Relaxed structures: Y9Sc2InN12

A uniaxial stress strained Y9Sc2InN12 along [001]. Positive strain is tensile. Indices refer to the conventional cell of the ordered crystal (C2/m). The atoms and the rest of the lattice relaxed, so that the only stress is the imposed one.

Y9Sc2InN12 (C2/m), relaxed in PBE (VASP):
{"group": "C2/m", "cell": {"a": 5.924, "b": 10.261, "c": 11.282, "beta": 100.08}, "sites": [["In", "2a", 0, 0, 0], ["N", "4i", 0.1145, 0.5, 0.882], ["N", "4i", 0.1234, 0, 0.3706], ["N", "8j", 0.1242, 0.3334, 0.3724], ["N", "8j", 0.1337, 0.1731, 0.882], ["Sc", "4g", 0, 0.3334, 0], ["Y", "2d", 0, 0.5, 0.5], ["Y", "4h", 0, 0.1671, 0.5], ["Y", "4i", 0.2481, 0.5, 0.2432], ["Y", "8j", 0.2475, 0.1665, 0.243]]}

Y9Sc2InN12 (C2/m), +1% uniaxial strain along [001], relaxed in PBE (VASP):
{"group": "C2/m", "cell": {"a": 5.913, "b": 10.245, "c": 11.395, "beta": 100.25}, "sites": [["In", "2a", 0, 0, 0], ["N", "4i", 0.1152, 0.5, 0.882], ["N", "4i", 0.1232, 0, 0.3707], ["N", "8j", 0.124, 0.3334, 0.3724], ["N", "8j", 0.1342, 0.1732, 0.8818], ["Sc", "4g", 0, 0.3332, 0], ["Y", "2d", 0, 0.5, 0.5], ["Y", "4h", 0, 0.1671, 0.5], ["Y", "4i", 0.2476, 0.5, 0.2434], ["Y", "8j", 0.2473, 0.1666, 0.2432]]}

Y9Sc2InN12 (C2/m), +2% uniaxial strain along [001], relaxed in PBE (VASP):
{"group": "C2/m", "cell": {"a": 5.904, "b": 10.231, "c": 11.508, "beta": 100.44}, "sites": [["In", "2a", 0, 0, 0], ["N", "4i", 0.116, 0.5, 0.8821], ["N", "4i", 0.123, 0, 0.3708], ["N", "8j", 0.1237, 0.3334, 0.3724], ["N", "8j", 0.1348, 0.1734, 0.8816], ["Sc", "4g", 0, 0.3331, 0], ["Y", "2d", 0, 0.5, 0.5], ["Y", "4h", 0, 0.1671, 0.5], ["Y", "4i", 0.2471, 0.5, 0.2436], ["Y", "8j", 0.2469, 0.1666, 0.2433]]}

Y9Sc2InN12 (C2/m), +3% uniaxial strain along [001], relaxed in PBE (VASP):
{"group": "C2/m", "cell": {"a": 5.895, "b": 10.22, "c": 11.621, "beta": 100.66}, "sites": [["In", "2a", 0, 0, 0], ["N", "4i", 0.1169, 0.5, 0.8821], ["N", "4i", 0.1228, 0, 0.3709], ["N", "8j", 0.1234, 0.3334, 0.3725], ["N", "8j", 0.1355, 0.1735, 0.8814], ["Sc", "4g", 0, 0.333, 0], ["Y", "2d", 0, 0.5, 0.5], ["Y", "4h", 0, 0.167, 0.5], ["Y", "4i", 0.2465, 0.5, 0.2438], ["Y", "8j", 0.2465, 0.1667, 0.2434]]}

Y9Sc2InN12 (C2/m), +3% uniaxial strain along [001], other dimensions held, relaxed in PBE (VASP):
{"group": "C2/m", "cell": {"a": 5.93, "b": 10.261, "c": 11.621, "beta": 100.38}, "sites": [["In", "2a", 0, 0, 0], ["N", "4i", 0.1155, 0.5, 0.8818], ["N", "4i", 0.1231, 0, 0.3709], ["N", "8j", 0.1238, 0.3334, 0.3725], ["N", "8j", 0.1347, 0.1735, 0.8814], ["Sc", "4g", 0, 0.3332, 0], ["Y", "2d", 0, 0.5, 0.5], ["Y", "4h", 0, 0.1671, 0.5], ["Y", "4i", 0.247, 0.5, 0.2439], ["Y", "8j", 0.2471, 0.1667, 0.2435]]}
